Monoclinic Sc2Bi2Sb2Se9 from first principles

Sc2Bi2Sb2Se9 was built from Sc2Bi2Sb2Te9 (Cm; itself made from Bi2Te3 by substitution) by replacing Te by Se.

Structure relaxed by r2SCAN+D3(BJ) in the program VASP. Also run on that structure: the hybrid HSE06+D3(BJ) (VASP). Relaxed separately: rev-vdW-DF2 (VASP).

Computing times, on virtual CPUs of a shared Intel Xeon server
Method | k-points | One run
r2SCAN+D3(BJ) (VASP) | 6×6×6 | not given
r2SCAN+D3(BJ) (GPAW) | 6×6×6 | 70 min on 8 CPUs
rev-vdW-DF2 (VASP) | 6×6×6 | not given
r2SCAN+rVV10 (VASP) | 6×6×6 | not given
TASK (VASP) | 6×6×6 | not given
r2SCANh (VASP) | 3×3×3 | not given
HSE06+D3(BJ) (VASP) | 3×3×3 | not given
One run is the wall time to compute the 15-atom cell from scratch, at fixed geometry with those k-points, plus any analysis of its bands, orbitals and charges, which differs between methods.

Spin-orbit coupling is left out of the properties listed below, though the crystal holds Bi and Sb.

The crystal is monoclinic (Cm). Its primitive cell in extended XYZ format, in Å:
15
Lattice="0 -3.9662 0 -9.8171 1.9831 0.0295 -1.1941 1.9831 -10.3833" pbc="T T T"
Sc -1.947 0 -2.04
Sc -9.055 0 -8.317
Sb -7.934 0 -1.321
Sb -2.603 -1.983 -5.467
Se -6.569 -1.983 -2.636
Se -9.805 -1.983 0.015
Se -3.372 -1.983 -0.913
Se -7.178 0 -6.333
Se -0.538 -1.983 -3.339
Se -3.81 0 -4.097
Se -7.657 1.983 -9.526
Se -10.479 1.983 -7.032
Se -4.445 1.983 -7.549
Bi -8.451 1.983 -4.879
Bi -3.054 0 -9.013

At 0 K, the machine-learned potential PET-OMAD-S+D3(BJ) finds no imaginary vibration in a supercell of 60 atoms.

Property | r2SCAN+D3(BJ) | HSE06+D3(BJ) | rev-vdW-DF2
Band gap (eV) | 1.01 | 1.29 | 0.75
Formation energy (eV/atom) | −0.883 | n/a | −0.779
Volume per atom (Å³) | 26.96 | n/a | 27.01
Harmonic-mean hole mass (m_e) | 0.36 | n/a | 0.31

In r2SCAN+D3(BJ) the gap is indirect; the valence edge is mainly Se p; the conduction edge is mainly Sc d. The machine-learned potential PET-OMAD-S+D3(BJ) disagrees on the volume per atom, giving 24.59 Å³.